Relaxed structures: La5AgZn4

The outermost plane of Ag on both faces of a (110) film of La5AgZn4 was replaced by Li, Cu or Au. The film has 30 atoms in its cell. They relaxed, at the in-plane lattice that an earlier step gave it.

A (110) film of La5AgZn4, about 8 Å thick, relaxed in PBEsol:
30
Lattice="18.3781 0 0 0 5.2553 0 0 0 18.2552" pbc="T T F"
La 7.306 2.628 6.514
La 11.072 2.628 6.514
Zn 1.838 0 6.646
Zn 5.472 0 6.613
Zn 12.906 0 6.613
Zn 16.54 0 6.646
La 0 2.628 6.596
La 3.679 2.628 6.574
La 14.699 2.628 6.574
Ag 9.189 0 6.675
La 0 0 9.128
La 3.666 0 9.128
La 7.301 0 9.128
La 11.077 0 9.128
La 14.712 0 9.128
Zn 1.856 2.628 9.128
Zn 5.532 2.628 9.128
Ag 9.189 2.628 9.128
Zn 12.847 2.628 9.128
Zn 16.522 2.628 9.128
Zn 1.838 0 11.61
Zn 5.472 0 11.642
Ag 9.189 0 11.58
Zn 12.906 0 11.642
Zn 16.54 0 11.61
La 0 2.628 11.659
La 3.679 2.628 11.681
La 7.306 2.628 11.742
La 11.072 2.628 11.742
La 14.699 2.628 11.681

A (110) film of La5AgZn4, about 8 Å thick, relaxed in r2SCAN:
30
Lattice="18.3781 0 0 0 5.2553 0 0 0 18.2552" pbc="T T F"
La 7.288 2.628 6.436
La 11.09 2.628 6.436
La 0 2.628 6.515
La 3.671 2.628 6.5
La 14.707 2.628 6.5
Zn 1.835 0 6.595
Zn 5.471 0 6.562
Ag 9.189 0 6.609
Zn 12.907 0 6.562
Zn 16.543 0 6.595
La 0 0 9.128
La 3.659 0 9.128
La 7.303 0 9.128
La 11.075 0 9.128
La 14.719 0 9.128
Zn 1.847 2.628 9.128
Zn 5.537 2.628 9.128
Ag 9.189 2.628 9.128
Zn 12.841 2.628 9.128
Zn 16.531 2.628 9.128
Ag 9.189 0 11.647
Zn 1.835 0 11.66
Zn 5.471 0 11.693
Zn 12.907 0 11.693
Zn 16.543 0 11.66
La 0 2.628 11.74
La 3.671 2.628 11.755
La 7.288 2.628 11.819
La 11.09 2.628 11.819
La 14.707 2.628 11.755

A (110) film of La5AgZn4, about 8 Å thick, with Li for the outermost Ag, relaxed in PBEsol:
30
Lattice="18.3781 0 0 0 5.2553 0 0 0 18.2279" pbc="T T F"
Li 9.189 0 6.203
La 3.64 2.628 6.512
La 14.738 2.628 6.512
Zn 1.82 0 6.626
Zn 5.51 0 6.6
Zn 12.868 0 6.6
Zn 16.558 0 6.626
La 0 2.628 6.6
La 7.186 2.628 6.644
La 11.192 2.628 6.644
La 0 0 9.114
La 3.68 0 9.114
La 7.339 0 9.114
La 11.039 0 9.114
La 14.698 0 9.114
Zn 1.872 2.628 9.114
Zn 5.412 2.628 9.114
Ag 9.189 2.628 9.114
Zn 12.966 2.628 9.114
Zn 16.506 2.628 9.114
Zn 1.82 0 11.602
Zn 5.51 0 11.627
Zn 12.868 0 11.627
Zn 16.558 0 11.602
La 0 2.628 11.628
La 7.186 2.628 11.584
La 11.192 2.628 11.584
La 3.64 2.628 11.716
La 14.738 2.628 11.716
Li 9.189 0 12.025

A (110) film of La5AgZn4, about 8 Å thick, with Li for the outermost Ag, relaxed in r2SCAN:
30
Lattice="18.3781 0 0 0 5.2553 0 0 0 18.2279" pbc="T T F"
Li 9.189 0 6.09
La 3.641 2.628 6.437
La 14.737 2.628 6.437
La 0 2.628 6.538
La 7.18 2.628 6.541
La 11.198 2.628 6.541
Zn 1.823 0 6.579
Zn 5.527 0 6.557
Zn 12.851 0 6.557
Zn 16.555 0 6.579
La 0 0 9.114
La 3.688 0 9.114
La 7.366 0 9.114
La 11.012 0 9.114
La 14.69 0 9.114
Zn 1.88 2.628 9.114
Zn 5.45 2.628 9.114
Ag 9.189 2.628 9.114
Zn 12.928 2.628 9.114
Zn 16.498 2.628 9.114
Zn 1.823 0 11.649
Zn 16.555 0 11.649
Zn 5.527 0 11.671
Zn 12.851 0 11.671
La 0 2.628 11.689
La 7.18 2.628 11.687
La 11.198 2.628 11.687
La 3.641 2.628 11.791
La 14.737 2.628 11.791
Li 9.189 0 12.138

A (110) film of La5AgZn4, about 8 Å thick, with Cu for the outermost Ag, relaxed in PBEsol:
30
Lattice="18.3781 0 0 0 5.2553 0 0 0 18.2279" pbc="T T F"
La 7.382 2.628 6.512
La 10.996 2.628 6.512
Zn 1.848 0 6.641
Zn 5.521 0 6.612
Zn 12.857 0 6.612
Zn 16.53 0 6.641
La 0 2.628 6.583
La 3.706 2.628 6.579
La 14.672 2.628 6.579
Cu 9.189 0 6.84
La 0 0 9.114
La 3.69 0 9.114
La 7.361 0 9.114
La 11.017 0 9.114
La 14.688 0 9.114
Zn 1.857 2.628 9.114
Zn 5.58 2.628 9.114
Ag 9.189 2.628 9.114
Zn 12.798 2.628 9.114
Zn 16.521 2.628 9.114
Cu 9.189 0 11.387
Zn 1.848 0 11.587
Zn 5.521 0 11.616
Zn 12.857 0 11.616
Zn 16.53 0 11.587
La 0 2.628 11.645
La 3.706 2.628 11.649
La 14.672 2.628 11.649
La 7.382 2.628 11.716
La 10.996 2.628 11.716

A (110) film of La5AgZn4, about 8 Å thick, with Cu for the outermost Ag, relaxed in r2SCAN:
30
Lattice="18.3781 0 0 0 5.2553 0 0 0 18.2279" pbc="T T F"
La 7.369 2.628 6.444
La 11.009 2.628 6.444
La 0 2.628 6.505
La 3.701 2.628 6.503
La 14.677 2.628 6.503
Zn 1.843 0 6.589
Zn 5.521 0 6.556
Zn 12.857 0 6.556
Zn 16.535 0 6.589
Cu 9.189 0 6.79
La 0 0 9.114
La 3.681 0 9.114
La 7.357 0 9.114
La 11.021 0 9.114
La 14.697 0 9.114
Zn 1.85 2.628 9.114
Zn 5.579 2.628 9.114
Ag 9.189 2.628 9.114
Zn 12.799 2.628 9.114
Zn 16.528 2.628 9.114
Cu 9.189 0 11.438
Zn 1.843 0 11.639
Zn 16.535 0 11.639
Zn 5.521 0 11.672
Zn 12.857 0 11.672
La 0 2.628 11.723
La 3.701 2.628 11.724
La 14.677 2.628 11.724
La 7.369 2.628 11.784
La 11.009 2.628 11.784

A (110) film of La5AgZn4, about 8 Å thick, with Au for the outermost Ag, relaxed in PBEsol:
30
Lattice="18.3781 0 0 0 5.2553 0 0 0 18.2279" pbc="T T F"
La 7.36 2.628 6.483
La 11.018 2.628 6.483
Zn 1.844 0 6.633
Zn 5.458 0 6.593
Zn 12.92 0 6.593
Zn 16.534 0 6.633
La 0 2.628 6.581
La 3.693 2.628 6.57
La 14.685 2.628 6.57
Au 9.189 0 6.757
La 0 0 9.114
La 3.66 0 9.114
La 7.294 0 9.114
La 11.084 0 9.114
La 14.718 0 9.114
Zn 1.852 2.628 9.114
Zn 5.553 2.628 9.114
Ag 9.189 2.628 9.114
Zn 12.825 2.628 9.114
Zn 16.526 2.628 9.114
Au 9.189 0 11.471
Zn 1.844 0 11.595
Zn 5.458 0 11.635
Zn 12.92 0 11.635
Zn 16.534 0 11.595
La 0 2.628 11.647
La 3.693 2.628 11.658
La 7.36 2.628 11.745
La 11.018 2.628 11.745
La 14.685 2.628 11.658

A (110) film of La5AgZn4, about 8 Å thick, with Au for the outermost Ag, relaxed in r2SCAN:
30
Lattice="18.3781 0 0 0 5.2553 0 0 0 18.2279" pbc="T T F"
La 7.344 2.628 6.41
La 11.034 2.628 6.41
Zn 5.453 0 6.538
Zn 12.925 0 6.538
La 0 2.628 6.502
La 3.688 2.628 6.497
La 14.69 2.628 6.497
Zn 1.844 0 6.582
Zn 16.534 0 6.582
Au 9.189 0 6.696
La 0 0 9.114
La 3.653 0 9.114
La 7.294 0 9.114
La 11.084 0 9.114
La 14.725 0 9.114
Zn 1.842 2.628 9.114
Zn 5.554 2.628 9.114
Ag 9.189 2.628 9.114
Zn 12.824 2.628 9.114
Zn 16.536 2.628 9.114
Au 9.189 0 11.532
Zn 1.844 0 11.646
Zn 16.534 0 11.646
Zn 5.453 0 11.69
Zn 12.925 0 11.69
La 0 2.628 11.726
La 3.688 2.628 11.731
La 14.69 2.628 11.731
La 7.344 2.628 11.818
La 11.034 2.628 11.818
